Relaxed structures: Na3SbO3

Hydrostatic pressure was applied to Na3SbO3. The atoms and the lattice relaxed at each pressure.

Na3SbO3 (I-43m), relaxed in PBEsol (GPAW):
{"group": "I-43m", "cell": {"a": 9.477}, "sites": [["Na", "24g", 0.1037, 0.3778, 0.6222], ["O", "24g", 0.129, 0.129, 0.6504], ["Sb", "8c", 0.1435, 0.1435, 0.8565]]}

Na3SbO3 (I-43m), relaxed in PBE (VASP):
{"group": "I-43m", "cell": {"a": 9.625}, "sites": [["Na", "24g", 0.1032, 0.3778, 0.6222], ["O", "24g", 0.1296, 0.1296, 0.6497], ["Sb", "8c", 0.1449, 0.1449, 0.8551]]}

Na3SbO3 (I-43m), at 3 GPa, relaxed in PBEsol (GPAW):
{"group": "I-43m", "cell": {"a": 9.289}, "sites": [["Na", "24g", 0.1036, 0.3775, 0.6225], ["O", "24g", 0.1274, 0.1274, 0.6501], ["Sb", "8c", 0.1404, 0.1404, 0.8596]]}

Na3SbO3 (I-43m), at 3 GPa, relaxed in PBE (VASP):
{"group": "I-43m", "cell": {"a": 9.418}, "sites": [["Na", "24g", 0.1031, 0.3776, 0.6224], ["O", "24g", 0.1279, 0.1279, 0.6492], ["Sb", "8c", 0.1416, 0.1416, 0.8584]]}

Na3SbO3 (I-43m), at 6 GPa, relaxed in PBEsol (GPAW):
{"group": "I-43m", "cell": {"a": 9.145}, "sites": [["Na", "24g", 0.1035, 0.377, 0.623], ["O", "24g", 0.1263, 0.1263, 0.6499], ["Sb", "8c", 0.1379, 0.1379, 0.8621]]}

Na3SbO3 (I-43m), at 6 GPa, relaxed in PBE (VASP):
{"group": "I-43m", "cell": {"a": 9.26}, "sites": [["Na", "24g", 0.1032, 0.3773, 0.6227], ["O", "24g", 0.1267, 0.1267, 0.6489], ["Sb", "8c", 0.139, 0.139, 0.861]]}

Na3SbO3 (I-43m), at 9 GPa, relaxed in PBEsol (GPAW):
{"group": "I-43m", "cell": {"a": 9.026}, "sites": [["Na", "24g", 0.1036, 0.3766, 0.6234], ["O", "24g", 0.1255, 0.1255, 0.6497], ["Sb", "8c", 0.136, 0.136, 0.864]]}

Na3SbO3 (I-43m), at 9 GPa, relaxed in PBE (VASP):
{"group": "I-43m", "cell": {"a": 9.132}, "sites": [["Na", "24g", 0.1033, 0.3769, 0.6231], ["O", "24g", 0.1259, 0.1259, 0.6487], ["Sb", "8c", 0.1369, 0.1369, 0.8631]]}
